Crystal record: LuMn4Al8 (I4/mmm)

The starting structure is Materials Project mp-1103523.

Method
VASP relaxed the atoms and the lattice in PBE, with PBE PAW potentials (Al, Mn_pv, Lu_3), a 520 eV cutoff, Gaussian smearing of 0.1 eV and 6×3×3 k-points along the computed cell's own vectors. The spins are collinear and spin–orbit coupling is left out, so no moment has an orbital part. An atom's moment is the part within a sphere round it, so the atoms' moments needn't add up to the cell's. In a test, such moments on V to Ni lay typically 0.2 to 0.4 μB from measured ordered moments. In a test, a search of spin orders like the one below ended with antiparallel spins for three in four known antiferromagnets, and with parallel ones for seven in eight ferromagnets.

Computing times, on virtual CPUs of a shared server
Method | k-points | Work | Runs | Total CPU time
PBE (VASP) | 6×3×3 | 1 cell of 26 atoms, relaxed | 9 | 20 h
A total includes any relaxation, mostly from another method's geometry, and further runs for band edges, spin states, other properties or references, whose cells and meshes can differ.

The PBE formation energy is against the pure elements, each relaxed by the same method, and has no fitted corrections. In a test on known compounds, such values lay typically 0.05 eV per atom from measured enthalpies, and over 0.18 in one case of ten. It doesn't show whether the crystal is stable against other compounds.

Structure
The crystal is tetragonal (I4/mmm). Its 26-atom cell in fractional coordinates:
a, b, c = 5.015, 8.777, 8.777 Å; α, β, γ = 90°, 90°, 90°
Al 0 0.3386 0
Al 0 0.6614 0
Al 0 0 0.3386
Al 0 0 0.6614
Al 0 0.2811 0.5
Al 0.5 0.2189 0
Al 0.5 0 0.7811
Al 0 0.5 0.7189
Al 0.5 0.8386 0.5
Al 0.5 0.1614 0.5
Al 0.5 0.5 0.8386
Al 0.5 0.5 0.1614
Al 0.5 0.7811 0
Al 0 0.7189 0.5
Al 0 0.5 0.2811
Al 0.5 0 0.2189
Mn 0.75 0.25 0.75
Mn 0.25 0.25 0.75
Mn 0.25 0.75 0.75
Mn 0.25 0.25 0.25
Mn 0.25 0.75 0.25
Mn 0.75 0.75 0.25
Mn 0.75 0.25 0.25
Mn 0.75 0.75 0.75
Lu 0 0 0
Lu 0.5 0.5 0.5

Spin moments in μB, in the same order of atoms:
PBE: 0.00 0.00 0.00 0.00 0.00 0.00 0.00 0.00 0.00 0.00 0.00 0.00 0.00 0.00 0.00 0.00 1.72 −1.72 1.72 1.72 −1.72 1.72 −1.72 −1.72 0.00 0.00

Results
Net spin moment of the 26-atom cell: PBE gives 0.00 μB
Formation energy: PBE gives −0.343 eV/atom
Volume: PBE gives 14.86 Å³ per atom

In PBE the state given has antiparallel spins that cancel, and no gap or one of under 0.1 eV. Its spins started with sizes of 4 μB on Mn. The cell was doubled to hold this order. The crystal was first relaxed from a start with parallel spins, and two other patterns of signs were then tried at that geometry. The lower lay 33 meV per atom of Mn below the first state, so it was relaxed in its turn and is the one given. The first had no atom with a moment of 0.1 μB or more, with a net moment of 0.00 μB for this cell. An order that wasn't tried may lie lower. The relaxation kept the symmetry of the atoms and their starting spins. Any distortions of under 0.02 Å were then averaged out.